Relaxed structures: GeSi7

One point defect at a time was put into GeSi7: Si vacancy (site 3 of 3); Ge vacancy; Si-on-Ge antisite. The perfect cell has 32 atoms. Its lattice was held, and the atoms relaxed.

A neutral Si vacancy (site 3 of 3) in GeSi7 (R3), 32-atom cell, relaxed in PBEsol (GPAW):
31
Lattice="0 5.4326 -7.6652 4.7048 -2.7163 -7.6652 -4.7048 -2.7163 -7.6652" pbc="T T T"
Si -0.122 -0.041 -21.705
Ge 0.045 -0.017 -18.426
Si 0 -0.012 -16.005
Si -1.353 -1.934 -15.727
Si 2.349 -0.099 -15.604
Si -0.883 2.179 -15.638
Si -0.962 -3.258 -13.803
Si -2.41 2.461 -13.775
Si 2.507 1.34 -13.463
Si -2.287 0.228 -13.065
Si 1.006 -2.216 -13.04
Ge 0.19 0.077 -12.83
Si 3.6 -0.485 -11.985
Si -2.375 -3.07 -11.878
Si -1.365 3.5 -11.89
Si 2.375 2.772 -11.276
Si -3.778 0.468 -11.196
Si 1.449 -3.522 -11.13
Si 0.013 0.029 -10.382
Si -1.333 -1.953 -9.982
Si 2.357 -0.223 -9.968
Si -1.003 2.184 -9.925
Si 1.034 3.157 -9.289
Si 2.362 -2.457 -9.238
Si -3.254 -0.802 -9.218
Si -2.315 0.325 -7.304
Si 1.455 1.902 -7.309
Si 1.174 -2.341 -7.188
Ge 0.098 -0.097 -6.958
Si -0.043 0.04 -4.548
Ge 0.037 -0.062 -1.145
